Computed properties of Hf4InN (P2/m)

The starting structure is a calculated one from the Alexandria database (agm005936414).

We optimised the atoms and lattice with plane-wave r2SCAN in our DFT code, keeping the symmetry. We then ran v2-sregTM (VASP) on the result. For comparison we relaxed it with PBEsol (our DFT code) and the machine-learned potential PET-OMat-S.

Computing times, on virtual CPUs of a shared AMD EPYC server
Method | k-points | One run
r2SCAN (our DFT code) | 6×11×3 | 85 s on 2 CPUs
r2SCAN (VASP) | 6×11×3 | not given
PBEsol (our DFT code) | 6×11×3 | 85 s on 1 CPU
v2-sregTM (VASP) | 6×11×3 | not given
r2SCAN+rVV10 (VASP) | 6×11×3 | not given
HSE06 (our DFT code) | 6×10×3 | 68 s on 12 CPUs
PET-OMat-S | n/a | under 1 s on 1 CPU
One run is the wall time to compute the 12-atom cell from scratch, at fixed geometry with those k-points, plus any analysis of its bands, orbitals and charges, which differs between methods.

v2-sregTM is a simplified and regularised form of Tao and Mo's meta-GGA. The density of states is a broadened average over interpolated bands, and can be 20% or more from the value at the Fermi level itself. A review of the runs doubts the density of states, as the average over energy may be far from the value at the Fermi level itself, and can even change the other way.

The crystal is monoclinic (P2/m). Its primitive cell in extended XYZ format, in Å:
12
Lattice="5.4256 0 0.0019 0 3.2236 0 -1.8687 0 12.8592" pbc="T T T"
N -0.101 0 11.571
N 3.658 0 1.29
In 0.792 1.612 7.704
In 2.765 1.612 5.157
Hf 0 0 0
Hf 2.713 1.612 0.001
Hf -0.023 0 5.114
Hf 3.58 0 7.747
Hf 2 0 2.711
Hf 1.557 0 10.15
Hf -1.115 1.612 10.341
Hf 4.672 1.612 2.52

Property | Method and value
Formation energy (eV/atom) | r2SCAN gives −0.739, PBEsol gives −0.721, PET-OMat-S gives −0.688
Bulk modulus (GPa) | PBEsol gives 138, PET-OMat-S gives 124
Density of states within 0.4 eV of E_F (states/eV per atom) | r2SCAN gives 0.54, PBEsol gives 0.62, v2-sregTM gives 0.60
Shear modulus (GPa) | PBEsol gives 65, PET-OMat-S gives 61

At 0 K, PBEsol finds no imaginary vibration at the zone centre.